Relaxed structures: Li3Sb

In Li3Sb, every Sb atom was replaced by As or Bi. Each began in the structure of Li3Sb, and the atoms and the lattice relaxed within its symmetry.

Li3Sb (Fm-3m), relaxed in optB88-vdW (VASP):
{"group": "Fm-3m", "cell": {"a": 6.544}, "sites": [["Li", "4b", 0, 0, 0.5], ["Li", "8c", 0.25, 0.25, 0.25], ["Sb", "4a", 0, 0, 0]]}

Li3Sb (Fm-3m), relaxed in r2SCAN (GPAW):
{"group": "Fm-3m", "cell": {"a": 6.562}, "sites": [["Li", "4b", 0, 0, 0.5], ["Li", "8c", 0.25, 0.25, 0.25], ["Sb", "4a", 0, 0, 0]]}

Li3Sb (Fm-3m), relaxed in revPBE+D3(BJ) (SIESTA):
{"group": "Fm-3m", "cell": {"a": 6.298}, "sites": [["Li", "4b", 0, 0, 0.5], ["Li", "8c", 0.25, 0.25, 0.25], ["Sb", "4a", 0, 0, 0]]}

Li3As (Fm-3m), relaxed in PBEsol (GPAW):
{"group": "Fm-3m", "cell": {"a": 6.116}, "sites": [["As", "4a", 0, 0, 0], ["Li", "4b", 0, 0, 0.5], ["Li", "8c", 0.25, 0.25, 0.25]]}

Li3As (Fm-3m), relaxed in optB88-vdW (VASP):
{"group": "Fm-3m", "cell": {"a": 6.122}, "sites": [["As", "4a", 0, 0, 0], ["Li", "4b", 0, 0, 0.5], ["Li", "8c", 0.25, 0.25, 0.25]]}

Li3As (Fm-3m), relaxed in revPBE+D3(BJ) (SIESTA):
{"group": "Fm-3m", "cell": {"a": 5.895}, "sites": [["As", "4a", 0, 0, 0], ["Li", "4b", 0, 0, 0.5], ["Li", "8c", 0.25, 0.25, 0.25]]}

Li3Bi (Fm-3m), relaxed in PBEsol (GPAW):
{"group": "Fm-3m", "cell": {"a": 6.675}, "sites": [["Bi", "4a", 0, 0, 0], ["Li", "4b", 0, 0, 0.5], ["Li", "8c", 0.25, 0.25, 0.25]]}

Li3Bi (Fm-3m), relaxed in optB88-vdW (VASP):
{"group": "Fm-3m", "cell": {"a": 6.691}, "sites": [["Bi", "4a", 0, 0, 0], ["Li", "4b", 0, 0, 0.5], ["Li", "8c", 0.25, 0.25, 0.25]]}

Li3Bi (Fm-3m), relaxed in r2SCAN (GPAW):
{"group": "Fm-3m", "cell": {"a": 6.724}, "sites": [["Bi", "4a", 0, 0, 0], ["Li", "4b", 0, 0, 0.5], ["Li", "8c", 0.25, 0.25, 0.25]]}

Li3Bi (Fm-3m), relaxed in revPBE+D3(BJ) (SIESTA):
{"group": "Fm-3m", "cell": {"a": 6.467}, "sites": [["Bi", "4a", 0, 0, 0], ["Li", "4b", 0, 0, 0.5], ["Li", "8c", 0.25, 0.25, 0.25]]}

Li3As (I4/mmm), held on the lattice of Li3Sb, relaxed in PBEsol (GPAW):
{"group": "I4/mmm", "cell": {"a": 4.603, "c": 6.508}, "sites": [["As", "2a", 0, 0, 0], ["Li", "2b", 0, 0, 0.5], ["Li", "4d", 0, 0.5, 0.25]]}

Li3As (started in I4/mmm), held on the lattice of Li3Sb, relaxed in optB88-vdW (VASP):
{"group": "Fm-3m", "cell": {"a": 6.544}, "sites": [["As", "4a", 0, 0, 0], ["Li", "4b", 0, 0, 0.5], ["Li", "8c", 0.25, 0.25, 0.25]]}

Li3As (I4/mmm), held on the lattice of Li3Sb, relaxed in revPBE+D3(BJ) (SIESTA):
{"group": "I4/mmm", "cell": {"a": 4.453, "c": 6.299}, "sites": [["As", "2a", 0, 0, 0], ["Li", "2b", 0, 0, 0.5], ["Li", "4d", 0, 0.5, 0.25]]}
